Orthorhombic SrMn3Fe4O12 from first principles

The starting structure is that of SrMn7O12 (Im-3), with the Mn on one of its sites replaced by Fe.

Method
VASP relaxed the atoms and the lattice in PBE+U, with PBE PAW potentials (O, Mn_pv, Fe_pv, Sr_sv), a 520 eV cutoff, Gaussian smearing of 0.05 eV, U = 3.9 eV on Mn d, U = 5.3 eV on Fe d and 4×4×4 k-points along the computed cell's own vectors. r2SCAN was run once at that geometry, with no U, from the same starting spins. The spins are collinear and spin–orbit coupling is left out, so no moment has an orbital part. An atom's moment is the part within a sphere round it, so the atoms' moments needn't add up to the cell's. In a test, such moments on V to Ni lay typically 0.2 to 0.4 μB from measured ordered moments. In a test, a search of spin orders like the one below ended with antiparallel spins for three in four known antiferromagnets, and with parallel ones for seven in eight ferromagnets.

Computing times, on virtual CPUs of a shared server
Method | k-points | Work | Runs | Total CPU time
PBE+U (VASP) | 4×4×4 | 1 cell of 20 atoms, relaxed | 7 | 2 h
r2SCAN (VASP) | 4×4×4 | 1 cell of 20 atoms, fixed geometry | 1 | 37 min
A total includes any relaxation, mostly from another method's geometry, and further runs for band edges, spin states, other properties or references, whose cells and meshes can differ.

In a metal, r2SCAN tends to overstate moments. The PBE+U formation energy is against the pure elements, each relaxed by the same method but with no U on Mn or Fe. It includes the fitted corrections of Wang et al. (2021) that the Materials Project uses: −0.687 eV for each O, −1.668 eV for each Mn and −2.256 eV for each Fe. In a test on known compounds, such values lay typically 0.05 eV per atom from measured enthalpies, and over 0.18 in one case of ten. It doesn't show whether the crystal is stable against other compounds.

Results
Property | Method and value
Net spin moment of the 20-atom cell | PBE+U gives 3.68 μB, r2SCAN gives 3.62 μB
Formation energy | PBE+U gives −1.940 eV/atom
Volume | PBE+U gives 10.74 Å³ per atom

In PBE+U the state given has antiparallel spins that don't cancel, and no gap or one of under 0.1 eV. Its spins started with sizes of 5 μB on Mn and 5 μB on Fe. The crystal was first relaxed from a start with parallel spins, and two other patterns of signs were then tried at that geometry. The lower lay 23 meV per atom of Fe or Mn below the first state, so it was relaxed in its turn and is the one given. The first had parallel spins, with a net moment of 31.00 μB for this cell. An order that wasn't tried may lie lower. The relaxation kept the symmetry of the atoms and their starting spins. Any distortions of under 0.02 Å were then averaged out. The crystal started in the space group Im-3 and ended in Immm. That change may belong to this one state at 0 K, and need not be seen in a sample.

Structure
The crystal is orthorhombic (Immm). Its 20-atom cell in POSCAR format:
SrMn3Fe4O12
1.0
-3.7904 3.7494 3.7772
3.7904 -3.7494 3.7772
3.7904 3.7494 -3.7772
O Mn Fe Sr
12 3 4 1
Direct
0.3136 0.1365 0.823
0.6864 0.8635 0.177
0.3136 0.4906 0.177
0.6864 0.5094 0.823
0.8225 0.3125 0.135
0.1775 0.6875 0.865
0.1775 0.3125 0.49
0.8225 0.6875 0.51
0.1349 0.8221 0.3127
0.8651 0.1779 0.6873
0.4906 0.1779 0.3127
0.5094 0.8221 0.6873
0.5 0.5 0
0 0.5 0.5
0.5 0 0.5
0.5 0 0
0 0 0.5
0 0.5 0
0.5 0.5 0.5
0 0 0

Spin moments in μB, in the same order of atoms:
PBE+U: 0.00 0.00 −0.14 −0.14 −0.03 −0.03 −0.03 −0.03 0.04 0.04 0.04 0.04 3.89 3.89 −3.89 4.16 4.16 −4.21 −4.21 0.00
r2SCAN: 0.05 0.05 −0.17 −0.17 0.00 0.00 0.00 0.00 0.04 0.04 0.04 0.04 3.74 3.76 −3.76 3.86 3.86 −3.96 −3.96 0.00